Relaxed structures: In2MnZnF6

In In2MnZnF6, one Mn atom in 4 was replaced by Fe, Ga or Sb. All runs used one cell of 40 atoms, in which the atoms and the lattice relaxed.

Fe substituting for Mn in In2MnZnF6 (Fm-3m), 1 in 4, spin-polarized, relaxed in r2SCAN:
{"group": "Pm-3m", "cell": {"a": 8.33}, "sites": [["F", "6e", 0, 0, 0.246], ["F", "6f", 0.2493, 0.5, 0.5], ["F", "12h", 0, 0.2553, 0.5], ["Fe", "1b", 0.5, 0.5, 0.5], ["In", "8g", 0.2512, 0.2512, 0.2512], ["Mn", "3d", 0, 0, 0.5], ["Zn", "1a", 0, 0, 0], ["Zn", "3c", 0, 0.5, 0.5]]}

Fe substituting for Mn in In2MnZnF6 (Fm-3m), 1 in 4, spin-polarized, relaxed in PBEsol:
{"group": "Pm-3m", "cell": {"a": 8.301}, "sites": [["F", "6e", 0, 0, 0.247], ["F", "6f", 0.2499, 0.5, 0.5], ["F", "12h", 0, 0.2544, 0.5], ["Fe", "1b", 0.5, 0.5, 0.5], ["In", "8g", 0.2513, 0.2513, 0.2513], ["Mn", "3d", 0, 0, 0.5], ["Zn", "1a", 0, 0, 0], ["Zn", "3c", 0, 0.5, 0.5]]}

Fe substituting for Mn in In2MnZnF6 (Fm-3m), 1 in 4, spin-polarized, relaxed in r2SCAN+rVV10:
{"group": "Pm-3m", "cell": {"a": 8.288}, "sites": [["F", "6e", 0, 0, 0.246], ["F", "6f", 0.2492, 0.5, 0.5], ["F", "12h", 0, 0.2552, 0.5], ["Fe", "1b", 0.5, 0.5, 0.5], ["In", "8g", 0.2511, 0.2511, 0.2511], ["Mn", "3d", 0, 0, 0.5], ["Zn", "1a", 0, 0, 0], ["Zn", "3c", 0, 0.5, 0.5]]}

Ga substituting for Mn in In2MnZnF6 (Fm-3m), 1 in 4, spin-polarized, relaxed in r2SCAN:
{"group": "Pm-3m", "cell": {"a": 8.34}, "sites": [["F", "6e", 0, 0, 0.2464], ["F", "6f", 0.2694, 0.5, 0.5], ["F", "12h", 0, 0.258, 0.5], ["Ga", "1b", 0.5, 0.5, 0.5], ["In", "8g", 0.2468, 0.2468, 0.2468], ["Mn", "3d", 0, 0, 0.5], ["Zn", "1a", 0, 0, 0], ["Zn", "3c", 0, 0.5, 0.5]]}

Ga substituting for Mn in In2MnZnF6 (Fm-3m), 1 in 4, spin-polarized, relaxed in PBEsol:
{"group": "Pm-3m", "cell": {"a": 8.313}, "sites": [["F", "6e", 0, 0, 0.2474], ["F", "6f", 0.268, 0.5, 0.5], ["F", "12h", 0, 0.2568, 0.5], ["Ga", "1b", 0.5, 0.5, 0.5], ["In", "8g", 0.2465, 0.2465, 0.2465], ["Mn", "3d", 0, 0, 0.5], ["Zn", "1a", 0, 0, 0], ["Zn", "3c", 0, 0.5, 0.5]]}

Ga substituting for Mn in In2MnZnF6 (Fm-3m), 1 in 4, spin-polarized, relaxed in r2SCAN+rVV10:
{"group": "Pm-3m", "cell": {"a": 8.295}, "sites": [["F", "6e", 0, 0, 0.2464], ["F", "6f", 0.2686, 0.5, 0.5], ["F", "12h", 0, 0.2577, 0.5], ["Ga", "1b", 0.5, 0.5, 0.5], ["In", "8g", 0.2467, 0.2467, 0.2467], ["Mn", "3d", 0, 0, 0.5], ["Zn", "1a", 0, 0, 0], ["Zn", "3c", 0, 0.5, 0.5]]}

Sb substituting for Mn in In2MnZnF6 (Fm-3m), 1 in 4, spin-polarized, relaxed in r2SCAN:
{"group": "Pm-3m", "cell": {"a": 8.445}, "sites": [["F", "6e", 0, 0, 0.2445], ["F", "6f", 0.2361, 0.5, 0.5], ["F", "12h", 0, 0.2525, 0.5], ["In", "8g", 0.2413, 0.2413, 0.2413], ["Mn", "3d", 0, 0, 0.5], ["Sb", "1b", 0.5, 0.5, 0.5], ["Zn", "1a", 0, 0, 0], ["Zn", "3c", 0, 0.5, 0.5]]}

Sb substituting for Mn in In2MnZnF6 (Fm-3m), 1 in 4, spin-polarized, relaxed in PBEsol:
{"group": "Pm-3m", "cell": {"a": 8.417}, "sites": [["F", "6e", 0, 0, 0.2455], ["F", "6f", 0.2376, 0.5, 0.5], ["F", "12h", 0, 0.2516, 0.5], ["In", "8g", 0.2403, 0.2403, 0.2403], ["Mn", "3d", 0, 0, 0.5], ["Sb", "1b", 0.5, 0.5, 0.5], ["Zn", "1a", 0, 0, 0], ["Zn", "3c", 0, 0.5, 0.5]]}

Sb substituting for Mn in In2MnZnF6 (Fm-3m), 1 in 4, spin-polarized, relaxed in r2SCAN+rVV10:
{"group": "Pm-3m", "cell": {"a": 8.402}, "sites": [["F", "6e", 0, 0, 0.2446], ["F", "6f", 0.2359, 0.5, 0.5], ["F", "12h", 0, 0.2526, 0.5], ["In", "8g", 0.2415, 0.2415, 0.2415], ["Mn", "3d", 0, 0, 0.5], ["Sb", "1b", 0.5, 0.5, 0.5], ["Zn", "1a", 0, 0, 0], ["Zn", "3c", 0, 0.5, 0.5]]}
